Crystal record: Zr3Ge3N8 (R3)

Zr3Ge3N8 was built from Zr3Si3N8 (R3; itself made from Si3N4 by substitution) by replacing Si by Ge.

How was it computed?
The geometry is from PBE (VASP, 520 eV cutoff) under symmetry constraints. Single-point runs followed with the hybrid HSE06@PBE (GPAW). Values from the machine-learned potential MACE-MPA-0 follow a separate relaxation.

Computing times, on virtual CPUs of a shared server
Method | k-points | One run
PBE (VASP) | 5×5×5 | not given
mBJ (VASP) | 5×5×5 | not given
HSE06@PBE (GPAW) | 3×3×3 | 3.8 min on 4 CPUs
MACE-MPA-0 | n/a | under 1 s on 1 CPU
One run is the wall time to compute the 14-atom cell from scratch, at fixed geometry with those k-points, plus any analysis of its bands, orbitals and charges, which differs between methods.

What does the calculation predict?
Band gap (eV): PBE gives 2.08, HSE06@PBE gives 3.15
Formation energy (eV/atom): PBE gives −0.604, MACE-MPA-0 gives −0.590
Volume per atom (Å³): PBE gives 13.16, MACE-MPA-0 gives 12.99
Bulk modulus (GPa): MACE-MPA-0 gives 113

In PBE the gap is indirect; the valence edge is mainly N p; the conduction edge is mainly N s and Ge s.

What is known of its stability?
At 0 K, MACE-MPA-0 finds no imaginary vibration at the zone centre.

Where are the atoms?
The crystal is trigonal (R3). Its primitive cell in POSCAR format:
Zr3Ge3N8
1.0
2.3026 -4.8068 -2.7752
2.3026 4.8068 -2.7752
2.3026 0 5.5504
N Ge Zr
8 3 3
Direct
0.9335 0.9335 0.9335
0.0631 0.9265 0.4497
0.4497 0.0631 0.9265
0.9265 0.4497 0.0631
0.4986 0.5898 0.0544
0.0544 0.4986 0.5898
0.4999 0.4999 0.4999
0.5898 0.0544 0.4986
0.8339 0.7335 0.1131
0.1131 0.8339 0.7335
0.7335 0.1131 0.8339
0.306 0.3279 0.6702
0.6702 0.306 0.3279
0.3279 0.6702 0.306